Relaxed structures: Sc2Te3

One point defect at a time was put into Sc2Te3: Te vacancy (site 1 of 6); Te vacancy (site 3 of 6). The perfect cell has 40 atoms. Its lattice was held, and the atoms relaxed.

Sc2Te3 (P-1), relaxed in r2SCAN+D3(BJ):
{"group": "P-1", "cell": {"a": 7.121, "b": 7.121, "c": 13.69, "alpha": 80.06, "beta": 84.99, "gamma": 60.02}, "sites": [["Sc", "1a", 0, 0, 0], ["Sc", "1g", 0, 0.5, 0.5], ["Sc", "2i", 0.3328, 0.7492, 0.7542], ["Sc", "2i", 0.3334, 0.8359, 0.492], ["Sc", "2i", 0.3356, 0.3359, 0], ["Te", "2i", 0.0011, 0.2916, 0.125], ["Te", "2i", 0.0073, 0.1225, 0.6257], ["Te", "2i", 0.3278, 0.4659, 0.6256], ["Te", "2i", 0.3318, 0.6262, 0.1273], ["Te", "2i", 0.3339, 0.0425, 0.875], ["Te", "2i", 0.3361, 0.2131, 0.3744]]}

A neutral Te vacancy (site 1 of 6) in Sc2Te3 (P-1), 40-atom cell, spin-polarized, relaxed in r2SCAN:
39
Lattice="3.5902 6.2189 0.0022 10.7724 -6.2214 -0.0041 -5.9766 2.0617 -13.6126" pbc="T T T"
Sc 4.788 -0.032 -13.595
Sc 8.378 2.061 -13.592
Sc 4.815 4.119 -13.589
Te 3.598 -2.091 -11.887
Te -0.011 0.009 -11.918
Te 7.207 -0.025 -11.901
Te -3.547 2.068 -11.902
Te 3.568 2.062 -11.905
Sc 2.389 -0.021 -10.27
Sc -1.252 6.346 -10.194
Te 8.399 -2.012 -8.54
Te 4.746 -0.031 -8.502
Te 1.248 2.035 -8.513
Te 8.419 2.077 -8.475
Te 4.779 4.197 -8.498
Te 1.136 6.153 -8.541
Sc -1.199 2.054 -6.953
Sc 5.963 2.075 -6.911
Sc 6.011 -2.048 -6.813
Sc 2.388 4.121 -6.817
Sc 2.404 -0.004 -6.708
Sc 9.585 -0.025 -6.689
Te 7.235 -4.125 -5.149
Te 3.615 -2.125 -5.118
Te -0.05 0 -5.143
Te 7.14 0.034 -5.111
Te 3.636 2.1 -5.102
Te 0.003 4.056 -5.13
Sc 9.579 -4.221 -3.391
Sc 6.005 2.118 -3.36
Te 8.404 -2.141 -1.763
Te 11.966 -0.003 -1.674
Te 1.17 2.071 -1.705
Te 4.804 4.131 -1.656
Te 4.831 0.077 -1.633
Te 8.321 2.064 -1.587
Sc 3.631 -1.947 -0.056
Sc 7.305 -0.2 -0.1
Sc 3.47 2.11 -0.05

A neutral Te vacancy (site 1 of 6) in Sc2Te3 (P-1), 40-atom cell, spin-polarized, relaxed in PBEsol (doubtful):
39
Lattice="3.5107 6.0813 0.0029 10.5336 -6.0836 -0.007 -5.842 2.0132 -13.3916" pbc="T T T"
Sc 1.222 -2.042 -13.367
Sc 4.654 -0.048 -13.37
Sc 8.188 1.998 -13.367
Te -0.063 0.005 -11.688
Te 7.008 -0.04 -11.673
Te -3.444 2.046 -11.683
Te 3.521 2.058 -11.664
Te 3.548 -2.092 -11.643
Sc 2.329 -0.018 -10.128
Sc -1.211 6.185 -10.03
Te 8.215 -2.013 -8.444
Te 4.675 -0.018 -8.415
Te 1.195 2.013 -8.407
Te 8.206 2.051 -8.388
Te 4.662 4.065 -8.406
Te 1.156 6.028 -8.438
Sc -1.164 1.998 -6.776
Sc 5.831 2.026 -6.756
Sc 5.881 -2.002 -6.716
Sc 2.351 -0.005 -6.655
Sc 2.342 4.023 -6.695
Sc 9.375 -0.027 -6.627
Te 7.034 -4.044 -5.027
Te 3.55 -2.041 -5.007
Te -0.012 -0.028 -5.005
Te 7.012 0.006 -4.995
Te 3.525 2.032 -4.976
Te 0.012 4.002 -4.994
Sc 9.353 -4.124 -3.313
Sc 5.885 2.077 -3.295
Te 8.187 -2.041 -1.773
Te 4.716 0.047 -1.657
Te 11.677 -0.045 -1.679
Te 1.169 2.021 -1.708
Te 4.671 4.079 -1.687
Te 8.187 2.01 -1.603
Sc 3.55 -1.905 -0.081
Sc 7.138 -0.172 -0.055
Sc 3.399 2.066 -0.067

A neutral Te vacancy (site 1 of 6) in Sc2Te3 (P-1), 40-atom cell, spin-polarized, relaxed in r2SCAN+D3(BJ):
39
Lattice="3.5599 6.1674 0.0023 10.6822 -6.1702 -0.0043 -5.9264 2.0445 -13.4825" pbc="T T T"
Sc 4.75 -4.12 -13.468
Sc 1.216 -2.07 -13.458
Sc 4.736 -0.027 -13.464
Te 3.577 -2.086 -11.754
Te -0.039 0.014 -11.781
Te 7.131 -0.021 -11.773
Te -3.508 2.069 -11.774
Te 3.54 2.07 -11.769
Sc 2.364 -0.018 -10.178
Sc -1.222 6.263 -10.121
Te 8.332 -2.022 -8.484
Te 1.149 6.098 -8.479
Te 4.722 -0.031 -8.443
Te 1.228 2.029 -8.447
Te 8.344 2.055 -8.426
Te 4.737 4.143 -8.436
Sc -1.186 2.03 -6.867
Sc 5.963 -2.042 -6.758
Sc 5.921 2.05 -6.837
Sc 2.384 -0.009 -6.654
Sc 2.374 4.085 -6.745
Sc 9.506 -0.028 -6.642
Te 7.159 -4.099 -5.079
Te 3.594 -2.1 -5.055
Te -0.035 -0.011 -5.064
Te 0.008 4.039 -5.057
Te 7.092 0.014 -5.047
Te 3.594 2.072 -5.035
Sc 9.499 -4.174 -3.343
Sc 5.955 2.09 -3.321
Te 8.315 -2.091 -1.754
Te 11.853 -0.011 -1.673
Te 1.181 2.062 -1.699
Te 4.749 4.121 -1.677
Te 4.773 0.055 -1.638
Te 8.27 2.048 -1.596
Sc 7.218 -0.165 -0.074
Sc 3.577 -1.952 -0.048
Sc 3.471 2.102 -0.042

A neutral Te vacancy (site 3 of 6) in Sc2Te3 (P-1), 40-atom cell, relaxed in r2SCAN:
39
Lattice="3.5902 6.2189 0.0022 10.7724 -6.2214 -0.0041 -5.9766 2.0617 -13.6126" pbc="T T T"
Sc 1.201 -2.066 -13.592
Sc 4.72 -0.113 -13.579
Sc 8.379 2.022 -13.58
Te 3.56 -2.127 -11.863
Te 7.148 -0.053 -11.916
Te 0.003 0.002 -11.92
Te -3.584 2.051 -11.913
Te 3.598 2.063 -11.94
Te 0.001 4.113 -11.905
Sc -1.239 6.191 -10.372
Sc 2.424 0.044 -10.333
Te 8.42 2.15 -8.588
Te 4.916 4.195 -8.56
Te 4.775 0.012 -8.504
Te 1.087 6.04 -8.494
Te 8.477 -1.987 -8.358
Te 1.244 2.092 -8.433
Sc -1.305 1.842 -7.052
Sc 2.675 4.139 -6.96
Sc 6.032 2.096 -6.872
Sc 5.996 -1.997 -6.794
Sc 9.468 0.267 -6.829
Sc 2.466 0.032 -6.701
Te 7.304 -4.084 -5.126
Te 3.622 -2.096 -5.094
Te -0.056 0.065 -5.133
Te 7.196 0.06 -5.089
Te 3.637 2.169 -5.109
Sc 5.997 2.099 -3.27
Sc 9.453 -4.377 -3.135
Te 8.384 -2.112 -1.757
Te 4.779 -0.001 -1.708
Te 1.153 2.038 -1.71
Te 8.38 2.066 -1.682
Te 4.761 4.15 -1.708
Te 11.898 -0.107 -1.618
Sc 7.167 -0.008 -0.015
Sc 3.599 2.068 -0.005
Sc 7.148 4.131 -0.001

A neutral Te vacancy (site 3 of 6) in Sc2Te3 (P-1), 40-atom cell, relaxed in PBEsol:
39
Lattice="3.5107 6.0813 0.0029 10.5336 -6.0836 -0.007 -5.842 2.0132 -13.3916" pbc="T T T"
Sc 1.202 -2.002 -13.373
Sc 4.597 -0.119 -13.361
Sc 8.195 1.986 -13.359
Te -0.038 0.002 -11.694
Te 6.949 -0.049 -11.694
Te -3.476 2.043 -11.687
Te 3.547 2.057 -11.715
Te 0.028 3.982 -11.662
Te 3.51 -2.117 -11.618
Sc 2.364 0.047 -10.189
Sc -1.211 6.064 -10.229
Te 8.207 2.12 -8.488
Te 4.794 4.061 -8.461
Te 4.701 0.015 -8.415
Te 1.094 5.91 -8.403
Te 8.28 -1.979 -8.28
Te 1.185 2.064 -8.343
Sc -1.282 1.793 -6.885
Sc 9.256 0.242 -6.751
Sc 2.604 4.034 -6.828
Sc 5.862 -1.956 -6.688
Sc 5.897 2.045 -6.721
Sc 2.411 0.023 -6.642
Te 7.098 -4.007 -5.001
Te 3.548 -2.021 -4.971
Te -0.021 0.031 -5.004
Te 7.065 0.029 -4.963
Te 3.529 2.097 -4.98
Sc 5.867 2.045 -3.189
Sc 9.262 -4.261 -3.081
Te 8.177 -2.014 -1.779
Te 4.651 -0.037 -1.71
Te 1.176 2.001 -1.709
Te 8.241 2.025 -1.688
Te 4.632 4.104 -1.728
Te 11.619 -0.124 -1.617
Sc 7.015 -0.005 -0.016
Sc 3.541 2.04 -0.004
Sc 6.973 4.031 -0.002

A neutral Te vacancy (site 3 of 6) in Sc2Te3 (P-1), 40-atom cell, relaxed in r2SCAN+D3(BJ):
39
Lattice="3.5599 6.1674 0.0023 10.6822 -6.1702 -0.0043 -5.9264 2.0445 -13.4825" pbc="T T T"
Sc 1.201 -2.04 -13.467
Sc 4.679 -0.104 -13.453
Sc 8.311 2.013 -13.453
Sc 1.157 6.141 -13.48
Te -0.011 0.004 -11.788
Te 7.072 -0.045 -11.786
Te -3.544 2.054 -11.779
Te 3.579 2.065 -11.809
Te 0.011 4.066 -11.77
Te 3.543 -2.118 -11.735
Sc -1.229 6.144 -10.271
Sc 2.401 0.043 -10.235
Te 8.339 2.131 -8.515
Te 4.862 4.139 -8.494
Te 4.748 0.009 -8.442
Te 1.219 2.081 -8.374
Te 1.094 5.994 -8.433
Te 8.397 -1.992 -8.307
Sc -1.294 1.83 -6.963
Sc 2.635 4.098 -6.882
Sc 9.393 0.241 -6.767
Sc 5.978 2.072 -6.794
Sc 5.945 -1.989 -6.729
Sc 2.44 0.025 -6.65
Te 7.219 -4.061 -5.054
Te -0.045 0.047 -5.062
Te 3.593 -2.069 -5.026
Te 7.146 0.04 -5.019
Te 3.586 2.138 -5.037
Sc 5.946 2.078 -3.235
Sc 9.386 -4.32 -3.12
Te 8.309 -2.068 -1.765
Te 4.731 -0.014 -1.705
Te 1.166 2.032 -1.715
Te 8.327 2.054 -1.683
Te 4.715 4.135 -1.71
Te 11.797 -0.108 -1.628
Sc 7.112 -0.005 -0.015
Sc 3.574 2.059 -0.003
